Relaxed structures: CaYZn4

In CaYZn4, every Y atom was replaced by Sc, La or Lu. Each began in the structure of CaYZn4, and the atoms and the lattice relaxed within its symmetry.

CaYZn4 (F-43m), relaxed in PBEsol (our DFT code):
{"group": "F-43m", "cell": {"a": 7.64}, "sites": [["Ca", "4a", 0, 0, 0], ["Y", "4c", 0.25, 0.25, 0.25], ["Zn", "16e", 0.1242, 0.1242, 0.6242]]}

CaYZn4 (F-43m), relaxed in N12 (VASP):
{"group": "F-43m", "cell": {"a": 7.706}, "sites": [["Ca", "4a", 0, 0, 0], ["Y", "4c", 0.25, 0.25, 0.25], ["Zn", "16e", 0.1242, 0.1242, 0.6242]]}

CaYZn4 (F-43m), relaxed in LDA (GPAW):
{"group": "F-43m", "cell": {"a": 7.52}, "sites": [["Ca", "4a", 0, 0, 0], ["Y", "4c", 0.25, 0.25, 0.25], ["Zn", "16e", 0.1242, 0.1242, 0.6242]]}

CaScZn4 (F-43m), relaxed in N12 (VASP):
{"group": "F-43m", "cell": {"a": 7.543}, "sites": [["Ca", "4a", 0, 0, 0], ["Sc", "4c", 0.25, 0.25, 0.25], ["Zn", "16e", 0.124, 0.124, 0.624]]}

CaScZn4 (F-43m), relaxed in LDA (GPAW):
{"group": "F-43m", "cell": {"a": 7.368}, "sites": [["Ca", "4a", 0, 0, 0], ["Sc", "4c", 0.25, 0.25, 0.25], ["Zn", "16e", 0.124, 0.124, 0.624]]}

CaLaZn4 (F-43m), relaxed in PBEsol (our DFT code):
{"group": "F-43m", "cell": {"a": 7.786}, "sites": [["Ca", "4a", 0, 0, 0], ["La", "4c", 0.25, 0.25, 0.25], ["Zn", "16e", 0.1245, 0.1245, 0.6245]]}

CaLaZn4 (F-43m), relaxed in N12 (VASP):
{"group": "F-43m", "cell": {"a": 7.873}, "sites": [["Ca", "4a", 0, 0, 0], ["La", "4c", 0.25, 0.25, 0.25], ["Zn", "16e", 0.1246, 0.1246, 0.6246]]}

CaLaZn4 (F-43m), relaxed in LDA (GPAW):
{"group": "F-43m", "cell": {"a": 7.669}, "sites": [["Ca", "4a", 0, 0, 0], ["La", "4c", 0.25, 0.25, 0.25], ["Zn", "16e", 0.1246, 0.1246, 0.6246]]}

CaLuZn4 (F-43m), relaxed in PBEsol (our DFT code):
{"group": "F-43m", "cell": {"a": 7.574}, "sites": [["Ca", "4a", 0, 0, 0], ["Lu", "4c", 0.25, 0.25, 0.25], ["Zn", "16e", 0.1244, 0.1244, 0.6244]]}

CaLuZn4 (F-43m), relaxed in N12 (VASP):
{"group": "F-43m", "cell": {"a": 7.654}, "sites": [["Ca", "4a", 0, 0, 0], ["Lu", "4c", 0.25, 0.25, 0.25], ["Zn", "16e", 0.1244, 0.1244, 0.6244]]}

CaLuZn4 (F-43m), relaxed in LDA (GPAW):
{"group": "F-43m", "cell": {"a": 7.452}, "sites": [["Ca", "4a", 0, 0, 0], ["Lu", "4c", 0.25, 0.25, 0.25], ["Zn", "16e", 0.1243, 0.1243, 0.6243]]}

CaScZn4 (F-43m), held on the lattice of CaYZn4, relaxed in r2SCAN (our DFT code):
{"group": "F-43m", "cell": {"a": 7.709}, "sites": [["Ca", "4a", 0, 0, 0], ["Sc", "4c", 0.25, 0.25, 0.25], ["Zn", "16e", 0.1239, 0.1239, 0.6239]]}

CaScZn4 (F-43m), held on the lattice of CaYZn4, relaxed in PBEsol (our DFT code):
{"group": "F-43m", "cell": {"a": 7.64}, "sites": [["Ca", "4a", 0, 0, 0], ["Sc", "4c", 0.25, 0.25, 0.25], ["Zn", "16e", 0.1239, 0.1239, 0.6239]]}

CaScZn4 (F-43m), held on the lattice of CaYZn4, relaxed in N12 (VASP):
{"group": "F-43m", "cell": {"a": 7.706}, "sites": [["Ca", "4a", 0, 0, 0], ["Sc", "4c", 0.25, 0.25, 0.25], ["Zn", "16e", 0.1239, 0.1239, 0.6239]]}

CaScZn4 (F-43m), held on the lattice of CaYZn4, relaxed in LDA (GPAW):
{"group": "F-43m", "cell": {"a": 7.52}, "sites": [["Ca", "4a", 0, 0, 0], ["Sc", "4c", 0.25, 0.25, 0.25], ["Zn", "16e", 0.1239, 0.1239, 0.6239]]}
